Relaxed structures: Al3GaN4

One point defect at a time was put into Al3GaN4: N vacancy (site 4 of 4); Al vacancy (site 3 of 3). The perfect cell has 32 atoms. Its lattice was held, and the atoms relaxed.

A neutral N vacancy (site 4 of 4) in Al3GaN4 (P3m1), 32-atom cell, spin-polarized, relaxed in r2SCAN (VASP):
{"group": "P3m1", "cell": {"a": 6.25, "c": 10.074}, "sites": [["Al", "1a", 0, 0, 0.0108], ["Al", "1a", 0, 0, 0.4958], ["Al", "1b", "1/3", "2/3", 0.2501], ["Al", "3d", 0.0003, 0.5002, 0.4953], ["Al", "3d", 0.0012, 0.5006, 0.0038], ["Al", "3d", 0.3312, 0.1656, 0.2478], ["Ga", "1b", "1/3", "2/3", 0.75], ["Ga", "3d", 0.3328, 0.1664, 0.7511], ["N", "1a", 0, 0, 0.6837], ["N", "1b", "1/3", "2/3", 0.438], ["N", "1b", "1/3", "2/3", 0.9454], ["N", "3d", 0.0014, 0.5007, 0.1913], ["N", "3d", 0.3323, 0.1661, 0.4367], ["N", "3d", 0.3324, 0.1662, 0.9476], ["N", "3d", 0.5002, 0.0004, 0.6836]]}

A neutral N vacancy (site 4 of 4) in Al3GaN4 (P3m1), 32-atom cell, spin-polarized, relaxed in PBEsol (VASP):
{"group": "P3m1", "cell": {"a": 6.26, "c": 10.081}, "sites": [["Al", "1a", 0, 0, 0.0106], ["Al", "1a", 0, 0, 0.4963], ["Al", "1b", "1/3", "2/3", 0.2501], ["Al", "3d", 0.0002, 0.5001, 0.4955], ["Al", "3d", 0.0013, 0.5006, 0.0033], ["Al", "3d", 0.3301, 0.1651, 0.2474], ["Ga", "1b", "1/3", "2/3", 0.75], ["Ga", "3d", 0.3328, 0.1664, 0.7512], ["N", "1a", 0, 0, 0.6847], ["N", "1b", "1/3", "2/3", 0.4384], ["N", "1b", "1/3", "2/3", 0.9446], ["N", "3d", 0.0014, 0.5007, 0.1911], ["N", "3d", 0.3321, 0.166, 0.4368], ["N", "3d", 0.3323, 0.1662, 0.947], ["N", "3d", 0.5002, 0.0005, 0.6845]]}

A neutral Al vacancy (site 3 of 3) in Al3GaN4 (P3m1), 32-atom cell, spin-polarized, relaxed in r2SCAN (VASP):
{"group": "P3m1", "cell": {"a": 6.25, "c": 10.074}, "sites": [["Al", "1a", 0, 0, 0.003], ["Al", "1b", "1/3", "2/3", 0.2482], ["Al", "3d", 0.001, 0.5005, 0.0029], ["Al", "3d", 0.0056, 0.5028, 0.498], ["Al", "3d", 0.3348, 0.1674, 0.2483], ["Ga", "1b", "1/3", "2/3", 0.7528], ["Ga", "3d", 0.3415, 0.1707, 0.7502], ["N", "1a", 0, 0, 0.1919], ["N", "1a", 0, 0, 0.7107], ["N", "1b", "1/3", "2/3", 0.4375], ["N", "1b", "1/3", "2/3", 0.9451], ["N", "3d", 0.0017, 0.5009, 0.1884], ["N", "3d", 0.0024, 0.5012, 0.6847], ["N", "3d", 0.3342, 0.1671, 0.9455], ["N", "3d", 0.3698, 0.1849, 0.4325]]}

A neutral Al vacancy (site 3 of 3) in Al3GaN4 (P3m1), 32-atom cell, spin-polarized, relaxed in PBEsol (VASP) (doubtful):
{"group": "P3m1", "cell": {"a": 6.26, "c": 10.081}, "sites": [["Al", "1a", 0, 0, 0.001], ["Al", "1b", "1/3", "2/3", 0.2482], ["Al", "3d", 0.0009, 0.5004, 0.0018], ["Al", "3d", 0.0059, 0.503, 0.5002], ["Al", "3d", 0.3352, 0.1676, 0.2476], ["Ga", "1b", "1/3", "2/3", 0.7529], ["Ga", "3d", 0.3351, 0.1675, 0.7493], ["N", "1a", 0, 0, 0.192], ["N", "1a", 0, 0, 0.7049], ["N", "1b", "1/3", "2/3", 0.4381], ["N", "1b", "1/3", "2/3", 0.9449], ["N", "3d", 0.0017, 0.5008, 0.687], ["N", "3d", 0.0019, 0.5009, 0.1884], ["N", "3d", 0.3343, 0.1671, 0.946], ["N", "3d", 0.3731, 0.1865, 0.4323]]}
